Relaxed structures: GeSi2N4

In GeSi2N4, every Ge atom was replaced by Zr or Hf. Each began in the structure of GeSi2N4, and the atoms and the lattice relaxed within its symmetry.

ZrSi2N4 (Cc), relaxed in PBEsol (VASP):
{"group": "Cc", "cell": {"a": 6.208, "b": 9.652, "c": 5.71, "beta": 118.72}, "sites": [["N", "4a", 0.2326, 0.2224, 0.486], ["N", "4a", 0.269, 0.226, 0.0278], ["N", "4a", 0.4869, 0.0071, 0.4], ["N", "4a", 0.4898, 0.4845, 0.1372], ["Si", "4a", 0.0866, 0.1896, 0.6684], ["Si", "4a", 0.2337, 0.1051, 0.2557], ["Zr", "4a", 0.2015, 0.4161, 0.275]]}

HfSi2N4 (Cc), relaxed in PBEsol (VASP):
{"group": "Cc", "cell": {"a": 6.202, "b": 9.59, "c": 5.681, "beta": 118.67}, "sites": [["Hf", "4a", 0.204, 0.4171, 0.2777], ["N", "4a", 0.2296, 0.2248, 0.4827], ["N", "4a", 0.268, 0.2271, 0.0279], ["N", "4a", 0.4887, 0.0067, 0.4016], ["N", "4a", 0.489, 0.4847, 0.1358], ["Si", "4a", 0.0852, 0.1908, 0.6672], ["Si", "4a", 0.2355, 0.1049, 0.257]]}

ZrSi2N4 (Cc), held on the lattice of GeSi2N4, relaxed in PBEsol (VASP):
{"group": "Cc", "cell": {"a": 6.538, "b": 9.332, "c": 5.686, "beta": 124.99}, "sites": [["N", "4a", 0.231, 0.2176, 0.4899], ["N", "4a", 0.2728, 0.2295, 0.0338], ["N", "4a", 0.4846, 0.0041, 0.8923], ["N", "4a", 0.4912, 0.4822, 0.1403], ["Si", "4a", 0.0814, 0.1937, 0.6591], ["Si", "4a", 0.2359, 0.1015, 0.256], ["Zr", "4a", 0.2031, 0.4133, 0.2785]]}
